Monoclinic Li3Mn3O4F4 from first principles

The starting structure is Materials Project mp-753615.

VASP relaxed the atoms and the lattice in PBE+U, with PBE PAW potentials (Li_sv, O, F, Mn_pv), a 520 eV cutoff, Gaussian smearing of 0.05 eV, U = 3.9 eV on Mn d and 5×5×5 k-points along the computed cell's own vectors. r2SCAN was run once at that geometry, with no U, from the same starting spins. The spins are collinear and spin–orbit coupling is left out, so no moment has an orbital part. An atom's moment is the part within a sphere round it, so the atoms' moments needn't add up to the cell's. In a test, such moments on V to Ni lay typically 0.2 to 0.4 μB from measured ordered moments. In a test, a search of spin orders like the one below ended with antiparallel spins for three in four known antiferromagnets, and with parallel ones for seven in eight ferromagnets.

Computing times, on virtual CPUs of a shared Intel Xeon server
Method | k-points | Work | Runs | Total CPU time
PBE+U (VASP) | 5×5×5 | 1 cell of 14 atoms, relaxed | 4 | 83 min
r2SCAN (VASP) | 5×5×5 | 1 cell of 14 atoms, fixed geometry | 1 | 58 min
A total includes any relaxation, mostly from another method's geometry, and further runs for band edges, spin states, other properties or references, whose cells and meshes can differ.

The PBE+U formation energy is against the pure elements, each relaxed by the same method but with no U on Mn. It includes the fitted corrections of Wang et al. (2021) that the Materials Project uses: −0.687 eV for each O, −0.462 eV for each F and −1.668 eV for each Mn. In a test on known compounds, such values lay typically 0.05 eV per atom from measured enthalpies, and over 0.18 in one case of ten. It doesn't show whether the crystal is stable against other compounds.

The crystal is monoclinic (C2/m). Its 14-atom cell in extended XYZ format, in Å:
14
Lattice="5.2705 -2.8984 -0.0008 5.2705 2.8984 -0.0008 -3.3211 0 5.0507" pbc="T T T"
Li 3.83 0 4.636
Li -1.661 0 2.525
Li 3.39 0 0.413
O 7.016 0 1.547
O 5.752 0 3.814
O 1.468 0 1.235
O 0.204 0 3.503
F 4.362 -1.494 1.197
F 4.362 1.494 1.197
F 2.858 -1.494 3.852
F 2.858 1.494 3.852
Mn 0 0 0
Mn 0.975 1.449 2.525
Mn 0.975 -1.449 2.525

Spin moments in μB, in the same order of atoms:
PBE+U: 0.00 0.00 0.00 −0.04 −0.09 −0.09 −0.04 0.05 0.05 0.05 0.05 3.93 3.91 3.91
r2SCAN: 0.00 0.00 0.00 0.02 −0.04 −0.04 0.02 0.07 0.07 0.07 0.07 3.83 3.78 3.78

Property | Method and value
Net spin moment of the 14-atom cell | PBE+U gives 12.00 μB, r2SCAN gives 11.99 μB
Formation energy | PBE+U gives −2.555 eV/atom
Volume | PBE+U gives 11.02 Å³ per atom

In PBE+U the state given has parallel spins, and a gap at the computed k-points. Its spins started with sizes of 5 μB on Mn. The crystal was first relaxed from a start with parallel spins, and two other patterns of signs were then tried at that geometry. The first state is the one given. The nearest other had antiparallel spins that don't cancel, with a net moment of 4.00 μB for this cell, and lay 3 meV per atom of Mn above it. So small a difference leaves the true order open. The relaxation kept the symmetry of the atoms and their starting spins. Any distortions of under 0.02 Å were then averaged out.